Relaxed structures: ZrNiSi

In ZrNiSi, every Ni atom was replaced by Ti or Ru. Each began in the structure of ZrNiSi, and the atoms and the lattice relaxed within its symmetry.

ZrNiSi (Pnma), relaxed in SOGGA (VASP):
{"group": "Pnma", "cell": {"a": 6.405, "b": 3.769, "c": 7.207}, "sites": [["Ni", "4c", 0.1406, 0.25, 0.4386], ["Si", "4c", 0.2254, 0.75, 0.6132], ["Zr", "4c", 0.0163, 0.25, 0.814]]}

ZrTiSi (Pnma), relaxed in PBEsol (VASP):
{"group": "Pnma", "cell": {"a": 6.846, "b": 3.687, "c": 8.184}, "sites": [["Si", "4c", 0.2468, 0.75, 0.6354], ["Ti", "4c", 0.1281, 0.25, 0.439], ["Zr", "4c", 0.0452, 0.25, 0.8319]]}

ZrTiSi (Pnma), relaxed in SOGGA (VASP):
{"group": "Pnma", "cell": {"a": 6.84, "b": 3.67, "c": 8.175}, "sites": [["Si", "4c", 0.2465, 0.75, 0.6353], ["Ti", "4c", 0.1283, 0.25, 0.4383], ["Zr", "4c", 0.0448, 0.25, 0.8318]]}

ZrRuSi (Pnma), relaxed in r2SCAN (VASP):
{"group": "Pnma", "cell": {"a": 6.508, "b": 4.094, "c": 7.266}, "sites": [["Ru", "4c", 0.1577, 0.25, 0.4374], ["Si", "4c", 0.2125, 0.75, 0.6124], ["Zr", "4c", 0.0001, 0.25, 0.8067]]}

ZrRuSi (Pnma), relaxed in PBEsol (VASP):
{"group": "Pnma", "cell": {"a": 6.463, "b": 4.059, "c": 7.237}, "sites": [["Ru", "4c", 0.1572, 0.25, 0.4364], ["Si", "4c", 0.2139, 0.75, 0.613], ["Zr", "4c", 0.002, 0.25, 0.8086]]}

ZrRuSi (Pnma), relaxed in SOGGA (VASP):
{"group": "Pnma", "cell": {"a": 6.438, "b": 4.044, "c": 7.236}, "sites": [["Ru", "4c", 0.1572, 0.25, 0.4367], ["Si", "4c", 0.2145, 0.75, 0.6135], ["Zr", "4c", 0.0033, 0.25, 0.8087]]}

ZrTiSi (Pnma), held on the lattice of ZrNiSi, relaxed in r2SCAN (VASP):
{"group": "Pnma", "cell": {"a": 6.467, "b": 3.801, "c": 7.251}, "sites": [["Si", "4c", 0.2421, 0.75, 0.6358], ["Ti", "4c", 0.1344, 0.25, 0.4501], ["Zr", "4c", 0.0338, 0.25, 0.83]]}

ZrTiSi (Pnma), held on the lattice of ZrNiSi, relaxed in PBEsol (VASP):
{"group": "Pnma", "cell": {"a": 6.424, "b": 3.779, "c": 7.222}, "sites": [["Si", "4c", 0.2434, 0.75, 0.6364], ["Ti", "4c", 0.1339, 0.25, 0.4506], ["Zr", "4c", 0.0354, 0.25, 0.8295]]}

ZrTiSi (Pnma), held on the lattice of ZrNiSi, relaxed in SOGGA (VASP):
{"group": "Pnma", "cell": {"a": 6.405, "b": 3.769, "c": 7.207}, "sites": [["Si", "4c", 0.2435, 0.75, 0.6369], ["Ti", "4c", 0.1338, 0.25, 0.4509], ["Zr", "4c", 0.0355, 0.25, 0.8296]]}
